Relaxed structures: SiC

A uniaxial stress strained SiC along [100]. Positive strain is tensile. The atoms and the rest of the lattice relaxed, so that the only stress is the imposed one.

SiC (P42/mnm), relaxed in vdW-DF3-opt1 (Quantum ESPRESSO):
{"group": "P4_2/mnm", "cell": {"a": 5.307, "c": 3.088}, "sites": [["C", "4g", 0.1846, 0.8154, 0], ["Si", "4f", 0.1759, 0.1759, 0]]}

SiC (P42/mnm), relaxed in r2SCAN+D4 (VASP):
{"group": "P4_2/mnm", "cell": {"a": 5.273, "c": 3.069}, "sites": [["C", "4g", 0.1851, 0.8149, 0], ["Si", "4f", 0.1754, 0.1754, 0]]}

SiC (P42/mnm), -1% uniaxial strain along [100], relaxed in r2SCAN (VASP):
{"group": "Pnnm", "cell": {"a": 5.234, "b": 5.303, "c": 3.079}, "sites": [["C", "4g", 0.1879, 0.8172, 0], ["Si", "4g", 0.1748, 0.176, 0]]}

SiC (P42/mnm), -1% uniaxial strain along [100], relaxed in PBEsol (VASP):
{"group": "Pnnm", "cell": {"a": 5.242, "b": 5.313, "c": 3.085}, "sites": [["C", "4g", 0.1881, 0.8178, 0], ["Si", "4g", 0.1749, 0.1765, 0]]}

SiC (P42/mnm), -1% uniaxial strain along [100], relaxed in vdW-DF3-opt1 (Quantum ESPRESSO):
{"group": "Pnnm", "cell": {"a": 5.254, "b": 5.325, "c": 3.091}, "sites": [["C", "4g", 0.1878, 0.8178, 0], ["Si", "4g", 0.1752, 0.1766, 0]]}

SiC (P42/mnm), -1% uniaxial strain along [100], relaxed in r2SCAN+D4 (VASP):
{"group": "Pnnm", "cell": {"a": 5.221, "b": 5.29, "c": 3.073}, "sites": [["C", "4g", 0.1882, 0.8172, 0], ["Si", "4g", 0.1747, 0.1761, 0]]}

SiC (P42/mnm), -2% uniaxial strain along [100], relaxed in r2SCAN (VASP):
{"group": "Pnnm", "cell": {"a": 5.182, "b": 5.319, "c": 3.082}, "sites": [["C", "4g", 0.191, 0.8195, 0], ["Si", "4g", 0.1742, 0.1767, 0]]}

SiC (P42/mnm), -2% uniaxial strain along [100], relaxed in PBEsol (VASP):
{"group": "Pnnm", "cell": {"a": 5.189, "b": 5.331, "c": 3.088}, "sites": [["C", "4g", 0.1917, 0.8205, 0], ["Si", "4g", 0.1741, 0.1774, 0]]}

SiC (P42/mnm), -2% uniaxial strain along [100], relaxed in vdW-DF3-opt1 (Quantum ESPRESSO):
{"group": "Pnnm", "cell": {"a": 5.201, "b": 5.342, "c": 3.094}, "sites": [["C", "4g", 0.1911, 0.8203, 0], ["Si", "4g", 0.1745, 0.1775, 0]]}

SiC (P42/mnm), -2% uniaxial strain along [100], relaxed in r2SCAN+D4 (VASP):
{"group": "Pnnm", "cell": {"a": 5.168, "b": 5.306, "c": 3.076}, "sites": [["C", "4g", 0.1915, 0.8197, 0], ["Si", "4g", 0.174, 0.1769, 0]]}

SiC (P42/mnm), -3% uniaxial strain along [100], relaxed in r2SCAN (VASP):
{"group": "Pnnm", "cell": {"a": 5.129, "b": 5.334, "c": 3.085}, "sites": [["C", "4g", 0.1943, 0.8219, 0], ["Si", "4g", 0.1736, 0.1775, 0]]}

SiC (P42/mnm), -3% uniaxial strain along [100], relaxed in PBEsol (VASP):
{"group": "Pnnm", "cell": {"a": 5.136, "b": 5.348, "c": 3.091}, "sites": [["C", "4g", 0.1953, 0.8233, 0], ["Si", "4g", 0.1733, 0.1784, 0]]}

SiC (P42/mnm), -3% uniaxial strain along [100], relaxed in vdW-DF3-opt1 (Quantum ESPRESSO):
{"group": "Pnnm", "cell": {"a": 5.148, "b": 5.358, "c": 3.098}, "sites": [["C", "4g", 0.1947, 0.823, 0], ["Si", "4g", 0.1738, 0.1784, 0]]}

SiC (P42/mnm), -3% uniaxial strain along [100], relaxed in r2SCAN+D4 (VASP):
{"group": "Pnnm", "cell": {"a": 5.115, "b": 5.321, "c": 3.079}, "sites": [["C", "4g", 0.1949, 0.8222, 0], ["Si", "4g", 0.1733, 0.1778, 0]]}

SiC (P42/mnm), -3% uniaxial strain along [100], other dimensions held, relaxed in r2SCAN (VASP):
{"group": "Pnnm", "cell": {"a": 5.129, "b": 5.287, "c": 3.075}, "sites": [["C", "4g", 0.1933, 0.8205, 0], ["Si", "4g", 0.1736, 0.1775, 0]]}

SiC (P42/mnm), -3% uniaxial strain along [100], other dimensions held, relaxed in PBEsol (VASP):
{"group": "Pnnm", "cell": {"a": 5.136, "b": 5.295, "c": 3.081}, "sites": [["C", "4g", 0.1942, 0.8217, 0], ["Si", "4g", 0.1734, 0.1784, 0]]}

SiC (P42/mnm), -3% uniaxial strain along [100], other dimensions held, relaxed in vdW-DF3-opt1 (Quantum ESPRESSO):
{"group": "Pnnm", "cell": {"a": 5.148, "b": 5.307, "c": 3.088}, "sites": [["C", "4g", 0.1936, 0.8215, 0], ["Si", "4g", 0.1738, 0.1784, 0]]}

SiC (P42/mnm), -3% uniaxial strain along [100], other dimensions held, relaxed in r2SCAN+D4 (VASP):
{"group": "Pnnm", "cell": {"a": 5.115, "b": 5.273, "c": 3.069}, "sites": [["C", "4g", 0.1939, 0.8208, 0], ["Si", "4g", 0.1734, 0.1777, 0]]}
